Relaxed structures: Sb2S2Se

In Sb2S2Se, every Sb atom was replaced by As or Bi. Each began in the structure of Sb2S2Se, and the atoms and the lattice relaxed within its symmetry.

Sb2S2Se (R-3m), relaxed in rVV10 (our DFT code):
{"group": "R-3m", "cell": {"a": 4.024, "c": 27.99}, "sites": [["S", "6c", 0, 0, 0.2126], ["Sb", "6c", 0, 0, 0.4034], ["Se", "3a", 0, 0, 0]]}

Sb2S2Se (R-3m), relaxed in rev-vdW-DF2 (CP2K):
{"group": "R-3m", "cell": {"a": 4.007, "c": 27.635}, "sites": [["S", "6c", 0, 0, 0.2109], ["Sb", "6c", 0, 0, 0.4036], ["Se", "3a", 0, 0, 0]]}

As2S2Se (R-3m), unstable to distortion according to a learned potential, relaxed in rVV10 (our DFT code):
{"group": "R-3m", "cell": {"a": 3.755, "c": 27.262}, "sites": [["As", "6c", 0, 0, 0.401], ["S", "6c", 0, 0, 0.2162], ["Se", "3a", 0, 0, 0]]}

As2S2Se (R-3m), unstable to distortion according to a learned potential, relaxed in rev-vdW-DF2 (CP2K):
{"group": "R-3m", "cell": {"a": 3.711, "c": 27.037}, "sites": [["As", "6c", 0, 0, 0.4005], ["S", "6c", 0, 0, 0.2158], ["Se", "3a", 0, 0, 0]]}

Bi2S2Se (R-3m), relaxed in rVV10 (our DFT code):
{"group": "R-3m", "cell": {"a": 4.143, "c": 28.145}, "sites": [["Bi", "6c", 0, 0, 0.4046], ["S", "6c", 0, 0, 0.2115], ["Se", "3a", 0, 0, 0]]}

Bi2S2Se (R-3m), relaxed in rev-vdW-DF2 (CP2K):
{"group": "R-3m", "cell": {"a": 4.137, "c": 27.856}, "sites": [["Bi", "6c", 0, 0, 0.4047], ["S", "6c", 0, 0, 0.2102], ["Se", "3a", 0, 0, 0]]}

As2S2Se (R-3m), held on the lattice of Sb2S2Se, relaxed in HSE06+D3 (VASP):
{"group": "R-3m", "cell": {"a": 3.915, "c": 28.634}, "sites": [["As", "6c", 0, 0, 0.3935], ["S", "6c", 0, 0, 0.2311], ["Se", "3a", 0, 0, 0]]}

As2S2Se (R-3m), held on the lattice of Sb2S2Se, relaxed in rVV10 (our DFT code):
{"group": "R-3m", "cell": {"a": 4.024, "c": 27.99}, "sites": [["As", "6c", 0, 0, 0.3979], ["S", "6c", 0, 0, 0.2241], ["Se", "3a", 0, 0, 0]]}

As2S2Se (R-3m), held on the lattice of Sb2S2Se, relaxed in r2SCAN+D3(BJ) (our DFT code):
{"group": "R-3m", "cell": {"a": 3.932, "c": 28.221}, "sites": [["As", "6c", 0, 0, 0.3949], ["S", "6c", 0, 0, 0.2281], ["Se", "3a", 0, 0, 0]]}

As2S2Se (R-3m), held on the lattice of Sb2S2Se, relaxed in rev-vdW-DF2 (CP2K):
{"group": "R-3m", "cell": {"a": 4.007, "c": 27.635}, "sites": [["As", "6c", 0, 0, 0.3973], ["S", "6c", 0, 0, 0.2238], ["Se", "3a", 0, 0, 0]]}
